Relaxed structures: HfTi3CN

A uniaxial stress strained HfTi3CN along [100]. Positive strain is tensile. Indices refer to the conventional cell of the ordered crystal (Amm2). The atoms and the rest of the lattice relaxed, so that the only stress is the imposed one.

HfTi3CN (Amm2), relaxed in PBE (VASP):
{"group": "Amm2", "cell": {"a": 3.15, "b": 7.056, "c": 7.346}, "sites": [["C", "2b", 0.5, 0, 0.4873], ["Hf", "2a", 0, 0, 0.7068], ["N", "2a", 0, 0, 0.0084], ["Ti", "2a", 0, 0, 0.2952], ["Ti", "4e", 0.5, 0.1996, 0.0012]]}

HfTi3CN (Amm2), -1% uniaxial strain along [100], relaxed in PBEsol (Quantum ESPRESSO):
{"group": "Amm2", "cell": {"a": 3.087, "b": 6.994, "c": 7.305}, "sites": [["C", "2b", 0.5, 0, 0.4868], ["Hf", "2a", 0, 0, 0.7071], ["N", "2a", 0, 0, 0.0086], ["Ti", "2a", 0, 0, 0.2948], ["Ti", "4e", 0.5, 0.1993, 0.0014]]}

HfTi3CN (Amm2), -2% uniaxial strain along [100], relaxed in PBEsol (Quantum ESPRESSO):
{"group": "Amm2", "cell": {"a": 3.056, "b": 7.006, "c": 7.324}, "sites": [["C", "2b", 0.5, 0, 0.4867], ["Hf", "2a", 0, 0, 0.7073], ["N", "2a", 0, 0, 0.0086], ["Ti", "2a", 0, 0, 0.2947], ["Ti", "4e", 0.5, 0.1995, 0.0013]]}

HfTi3CN (Amm2), -3% uniaxial strain along [100], relaxed in PBEsol (Quantum ESPRESSO):
{"group": "Amm2", "cell": {"a": 3.025, "b": 7.019, "c": 7.344}, "sites": [["C", "2b", 0.5, 0, 0.4866], ["Hf", "2a", 0, 0, 0.7075], ["N", "2a", 0, 0, 0.0086], ["Ti", "2a", 0, 0, 0.2947], ["Ti", "4e", 0.5, 0.1996, 0.0013]]}

HfTi3CN (Amm2), -3% uniaxial strain along [100], relaxed in PBE (VASP):
{"group": "Amm2", "cell": {"a": 3.054, "b": 7.093, "c": 7.407}, "sites": [["C", "2b", 0.5, 0, 0.487], ["Hf", "2a", 0, 0, 0.7072], ["N", "2a", 0, 0, 0.0084], ["Ti", "2a", 0, 0, 0.2953], ["Ti", "4e", 0.5, 0.1998, 0.0011]]}

HfTi3CN (Amm2), -3% uniaxial strain along [100], other dimensions held, relaxed in PBEsol (Quantum ESPRESSO):
{"group": "Amm2", "cell": {"a": 3.025, "b": 6.981, "c": 7.284}, "sites": [["C", "2b", 0.5, 0, 0.4865], ["Hf", "2a", 0, 0, 0.7077], ["N", "2a", 0, 0, 0.0087], ["Ti", "2a", 0, 0, 0.2942], ["Ti", "4e", 0.5, 0.1999, 0.0014]]}
